Relaxed structures: U4B3C5

In U4B3C5, a fraction x of the U atoms was replaced by Ce. Every composition used one cell of 12 atoms with 4 of these sites, and the atoms and the lattice relaxed.

CeU3B3C5 (Pmm2), relaxed in PBEsol:
{"group": "Pmm2", "cell": {"a": 3.227, "b": 3.655, "c": 11.799}, "sites": [["B", "1b", 0, 0.5, 0.9625], ["B", "1c", 0.5, 0, 0.5322], ["B", "1d", 0.5, 0.5, 0.034], ["C", "1a", 0, 0, 0.3436], ["C", "1a", 0, 0, 0.4681], ["C", "1b", 0, 0.5, 0.8295], ["C", "1c", 0.5, 0, 0.6644], ["C", "1d", 0.5, 0.5, 0.17], ["Ce", "1a", 0, 0, 0.1391], ["U", "1b", 0, 0.5, 0.6339], ["U", "1c", 0.5, 0, 0.8592], ["U", "1d", 0.5, 0.5, 0.3633]]}

Ce2U2B3C5 (Pmm2), relaxed in PBEsol:
{"group": "Pmm2", "cell": {"a": 3.25, "b": 3.694, "c": 11.906}, "sites": [["B", "1b", 0, 0.5, 0.9645], ["B", "1c", 0.5, 0, 0.5302], ["B", "1d", 0.5, 0.5, 0.0349], ["C", "1a", 0, 0, 0.3388], ["C", "1a", 0, 0, 0.4632], ["C", "1b", 0, 0.5, 0.8305], ["C", "1c", 0.5, 0, 0.6596], ["C", "1d", 0.5, 0.5, 0.1656], ["Ce", "1c", 0.5, 0, 0.8619], ["Ce", "1d", 0.5, 0.5, 0.3665], ["U", "1a", 0, 0, 0.1452], ["U", "1b", 0, 0.5, 0.6393]]}

Ce3UB3C5 (Pmm2), unstable to distortion according to a learned potential, relaxed in PBEsol:
{"group": "Pmm2", "cell": {"a": 3.283, "b": 3.753, "c": 12.056}, "sites": [["B", "1b", 0, 0.5, 0.9671], ["B", "1c", 0.5, 0, 0.5278], ["B", "1d", 0.5, 0.5, 0.0414], ["C", "1a", 0, 0, 0.3407], ["C", "1a", 0, 0, 0.4612], ["C", "1b", 0, 0.5, 0.8395], ["C", "1c", 0.5, 0, 0.6561], ["C", "1d", 0.5, 0.5, 0.1717], ["Ce", "1a", 0, 0, 0.1431], ["Ce", "1b", 0, 0.5, 0.634], ["Ce", "1c", 0.5, 0, 0.8578], ["U", "1d", 0.5, 0.5, 0.3596]]}

Ce4B3C5 (Pmm2), unstable to distortion according to a learned potential, relaxed in PBEsol:
{"group": "Pmm2", "cell": {"a": 3.291, "b": 3.833, "c": 12.187}, "sites": [["B", "1b", 0, 0.5, 0.9634], ["B", "1c", 0.5, 0, 0.5321], ["B", "1d", 0.5, 0.5, 0.0378], ["C", "1a", 0, 0, 0.3443], ["C", "1a", 0, 0, 0.462], ["C", "1b", 0, 0.5, 0.8375], ["C", "1c", 0.5, 0, 0.6572], ["C", "1d", 0.5, 0.5, 0.1637], ["Ce", "1a", 0, 0, 0.1447], ["Ce", "1b", 0, 0.5, 0.6374], ["Ce", "1c", 0.5, 0, 0.8571], ["Ce", "1d", 0.5, 0.5, 0.3628]]}
